Computed properties of CaCdZnTe3 (P3m1)

This crystal was modelled from MgCdZnTe3 (P3m1; itself made from ZnTe by substitution) by replacing Mg by Ca.

The geometry is from PBE (VASP, 450 eV cutoff) under symmetry constraints. Single-point runs followed with GLLB-SC (GPAW) and RPBE+D3 (GPAW). Values from the machine-learned potential SevenNet-0+D3(BJ) follow a separate relaxation.

Computing times, on virtual CPUs of a shared server
Method | k-points | One run
PBE (VASP) | 7×7×3 | not given
RPBE+D3 (GPAW) | 7×7×3 | 2.5 min on 2 CPUs
GLLB-SC (GPAW) | 7×7×3 | 3.8 min on 2 CPUs
SevenNet-0+D3(BJ) | n/a | under 1 s on 1 CPU
One run is the wall time to compute the 6-atom cell from scratch, at fixed geometry with those k-points, plus any analysis of its bands, orbitals and charges, which differs between methods.

Spin-orbit coupling is left out of the properties listed below, though the crystal holds Te.

{"space_group": "P3m1 (No. 156)", "abc_angstrom": [4.642, 4.642, 11.754], "angles": [90, 90, 120], "sites": [["Ca", "1b", 0.3333, 0.6667, 0.8431], ["Zn", "1c", 0.6667, 0.3333, 0.177], ["Cd", "1a", 0, 0, 0.4868], ["Te", "1a", 0, 0, 0.7299], ["Te", "1c", 0.6667, 0.3333, 0.4042], ["Te", "1b", 0.3333, 0.6667, 0.109]]}

Ca has 4 Te at 2.99 to 3.12 Å; Zn has 4 Te at 2.67 to 2.80 Å; Cd has 4 Te at 2.85 to 2.86 Å.

Property | PBE | GLLB-SC | SevenNet-0+D3(BJ) | RPBE+D3
Band gap (eV) | 0.82 | 1.52 | n/a | 0.96
Formation energy (eV/atom) | −0.719 | n/a | −0.657 | n/a
Volume per atom (Å³) | 36.55 | n/a | 34.99 | n/a
Harmonic-mean electron mass (m_e) | 0.102 | 0.127 | n/a | 0.117
Harmonic-mean hole mass (m_e) | 0.44 | 0.48 | n/a | 0.46

In PBE the gap is nearly direct; the valence edge is mainly Te p; the conduction edge is mainly Zn s and Te s.

At 0 K, SevenNet-0+D3(BJ) finds almost no stiffness against one strain.